Magnetic moments of EuGd2F8 (C2/m)

The starting structure is that of BaY2F8 (C2/m), with Ba replaced by Eu, and Y replaced by Gd.

Method
VASP relaxed the atoms and the lattice in PBE+U, with PBE PAW potentials (F, Eu, Gd), a 520 eV cutoff, Gaussian smearing of 0.05 eV, U = 6 eV on Eu f, U = 6 eV on Gd f and 4×4×6 k-points along the computed cell's own vectors. The spins are collinear and spin–orbit coupling is left out, so no moment has an orbital part. An atom's moment is the part within a sphere round it, so the atoms' moments needn't add up to the cell's. In a test, a search of spin orders like the one below ended with antiparallel spins for three in four known antiferromagnets, and with parallel ones for seven in eight ferromagnets.

Computing times, on virtual CPUs of a shared server
Method | k-points | Work | Runs | Total CPU time
PBE+U (VASP) | 4×4×6 | 1 cell of 11 atoms, relaxed | 6 | 14 h
A total includes any relaxation, mostly from another method's geometry, and further runs for band edges, spin states, other properties or references, whose cells and meshes can differ.

The PBE+U formation energy is against the pure elements, each relaxed by the same method. It includes the fitted corrections of Wang et al. (2021) that the Materials Project uses: −0.462 eV for each F. In a test on known compounds, such values lay typically 0.05 eV per atom from measured enthalpies, and over 0.18 in one case of ten. It doesn't show whether the crystal is stable against other compounds.

Results
Property | Method and value
Net spin moment of the 11-atom cell | PBE+U gives 21.00 μB
Formation energy | PBE+U gives −4.321 eV/atom
Volume | PBE+U gives 14.35 Å³ per atom

In PBE+U the state given has parallel spins, and a gap at the computed k-points. Its spins started with sizes of 7 μB on Eu and 7 μB on Gd. The crystal was first relaxed from a start with parallel spins, and two other patterns of signs were then tried at that geometry. The first state is the one given. The nearest other had antiparallel spins that cancel, and lay within 1 meV per atom of Eu or Gd of it, above or below. So small a difference leaves the true order open. The relaxation kept the symmetry of the atoms and their starting spins. Any distortions of under 0.02 Å were then averaged out.

Structure
The crystal is monoclinic (C2/m). Its 11-atom cell in JSON:
{"lattice_angstrom": [[3.5431, -5.2628, -0.0641], [3.5431, 5.2628, -0.0641], [-0.8109, 0.0, 4.248]], "species": ["F", "F", "F", "F", "F", "F", "F", "F", "Eu", "Gd", "Gd"], "fractional": [[0.6756, 0.9473, 0.9278], [0.9473, 0.6756, 0.9278], [0.6228, 0.6228, 0.2923], [0.7545, 0.2455, 0.5], [0.2455, 0.7545, 0.5], [0.3772, 0.3772, 0.7077], [0.0527, 0.3244, 0.0722], [0.3244, 0.0527, 0.0722], [0.0, 0.0, 0.5], [0.3216, 0.6784, 0.0], [0.6784, 0.3216, 0.0]]}

Spin moments in μB, in the same order of atoms:
PBE+U: −0.01 −0.01 −0.01 −0.01 −0.01 −0.01 −0.01 −0.01 6.74 6.84 6.84